Relaxed structures: NaCl

In NaCl, one Cl atom in 27 was replaced by S, Se or Br. All runs used one cell of 54 atoms, in which the atoms and the lattice relaxed.

S substituting for Cl in NaCl (Fm-3m), 1 in 27, spin-polarized, relaxed in PBEsol (Quantum ESPRESSO):
{"group": "Fm-3m", "cell": {"a": 16.847}, "sites": [["Cl", "24e", 0, 0, 0.166], ["Cl", "32f", 0.1667, 0.1667, 0.1667], ["Cl", "48i", 0, 0.1671, 0.3329], ["Na", "4a", 0, 0, 0], ["Na", "24e", 0, 0, 0.3313], ["Na", "32f", 0.1667, 0.1667, 0.3333], ["Na", "48h", 0, 0.1667, 0.1667], ["S", "4b", 0, 0, 0.5]]}

Se substituting for Cl in NaCl (Fm-3m), 1 in 27, spin-polarized, relaxed in PBEsol (Quantum ESPRESSO):
{"group": "Fm-3m", "cell": {"a": 16.881}, "sites": [["Cl", "24e", 0, 0, 0.1651], ["Cl", "32f", 0.1666, 0.1666, 0.1666], ["Cl", "48i", 0, 0.1674, 0.3326], ["Na", "4a", 0, 0, 0], ["Na", "24e", 0, 0, 0.3278], ["Na", "32f", 0.1666, 0.1666, 0.3334], ["Na", "48h", 0, 0.1668, 0.1668], ["Se", "4b", 0, 0, 0.5]]}

Br substituting for Cl in NaCl (Fm-3m), 1 in 27, relaxed in PBEsol (Quantum ESPRESSO):
{"group": "Fm-3m", "cell": {"a": 16.87}, "sites": [["Br", "4b", 0, 0, 0.5], ["Cl", "24e", 0, 0, 0.1656], ["Cl", "32f", 0.1666, 0.1666, 0.1666], ["Cl", "48i", 0, 0.1671, 0.3328], ["Na", "4a", 0, 0, 0], ["Na", "24e", 0, 0, 0.3291], ["Na", "32f", 0.1666, 0.1666, 0.3334], ["Na", "48h", 0, 0.1668, 0.1668]]}
